Relaxed structures: AuI

Sheets with different numbers of (001) layers were taken from layered AuI, stacked as in the bulk. Each sheet stands free in vacuum, and its atoms and in-plane lattice relaxed.

AuI (P42/ncm), relaxed in PBE+D3(BJ) (GPAW):
{"group": "P4_2/ncm", "origin": 2, "cell": {"a": 4.262, "c": 13.93}, "sites": [["Au", "4c", 0, 0, 0.5], ["I", "4e", 0.25, 0.25, 0.3424]]}

A sheet of AuI (P42/ncm), 1 layer, relaxed in PBE+D3(BJ) (GPAW):
4
Lattice="4.2428 0.0923 0 0.0923 4.2428 0 0 0 17.3247" pbc="T T F"
I 0.046 2.121 6.434
Au 1.084 1.084 8.662
Au 3.251 3.251 8.662
I 2.121 0.046 10.891

A sheet of AuI (P42/ncm), 2 layers, relaxed in PBE+D3(BJ) (GPAW):
8
Lattice="4.2536 0 0 0 4.2536 0 0 0 24.2131" pbc="T T F"
I 0 2.127 6.402
Au 1.06 1.067 8.612
Au 3.194 3.186 8.612
I 2.127 0 10.806
I 0 2.127 13.407
Au 3.186 1.06 15.601
Au 1.067 3.194 15.601
I 2.127 0 17.811

A sheet of AuI (P42/ncm), 3 layers, relaxed in PBE+D3(BJ) (GPAW):
12
Lattice="4.2547 0.0302 0 0.0302 4.2547 0 0 0 31.1016" pbc="T T F"
I 0.015 2.127 6.346
Au 1.068 1.075 8.562
Au 3.217 3.21 8.562
I 2.127 0.015 10.763
I 0.015 2.127 13.358
Au 3.199 1.086 15.551
Au 1.086 3.199 15.551
I 2.127 0.015 17.743
I 0.015 2.127 20.338
Au 1.075 1.068 22.539
Au 3.21 3.217 22.539
I 2.127 0.015 24.755
